Tetragonal LuV4Al8 from first principles

The starting structure is that of LuFe4Al8 (I4/mmm), with Fe replaced by V.

Method
VASP relaxed the atoms and the lattice in PBE, with PBE PAW potentials (Al, V_pv, Lu_3), a 520 eV cutoff, Gaussian smearing of 0.1 eV and 6×6×6 k-points along the computed cell's own vectors. The spins are collinear and spin–orbit coupling is left out, so no moment has an orbital part. An atom's moment is the part within a sphere round it, so the atoms' moments needn't add up to the cell's.

Computing times, on virtual CPUs of a shared Intel Xeon server
Method | k-points | Work | Runs | Total CPU time
PBE (VASP) | 6×6×6 | 1 cell of 13 atoms, relaxed | 6 | 3.1 h
A total includes any relaxation, mostly from another method's geometry, and further runs for band edges, spin states, other properties or references, whose cells and meshes can differ.

The PBE formation energy is against the pure elements, each relaxed by the same method, and has no fitted corrections. In a test on known compounds, such values lay typically 0.05 eV per atom from measured enthalpies, and over 0.18 in one case of ten. It doesn't show whether the crystal is stable against other compounds.

Structure
The crystal is tetragonal (I4/mmm). Its 13-atom cell in POSCAR format:
LuV4Al8
1.0
-4.5235 4.5235 2.6185
4.5235 -4.5235 2.6185
4.5235 4.5235 -2.6185
Al V Lu
8 4 1
Direct
0.6724 0 0.6724
0.5 0.7286 0.2286
0.7286 0.5 0.2286
0.2714 0.5 0.7714
0.5 0.2714 0.7714
0.3276 0 0.3276
0 0.6724 0.6724
0 0.3276 0.3276
0.5 0 0
0 0 0.5
0.5 0.5 0.5
0 0.5 0
0 0 0

Spin moments in μB, in the same order of atoms:
PBE: 0.00 0.00 0.00 0.00 0.00 0.00 0.00 0.00 0.00 0.00 0.00 0.00 0.00

Results
Net spin moment of the 13-atom cell: PBE gives 0.00 μB
Formation energy: PBE gives −0.252 eV/atom
Volume: PBE gives 16.49 Å³ per atom

In PBE the state given has no atom with a moment of 0.1 μB or more, and no gap or one of under 0.1 eV. Its spins started with sizes of 2.5 μB on V. The crystal was first relaxed from a start with parallel spins, and two other patterns of signs were then tried at that geometry. Both ended with much the same moments as the first. An order that wasn't tried may lie lower. The relaxation kept the symmetry of the atoms and their starting spins. Any distortions of under 0.02 Å were then averaged out.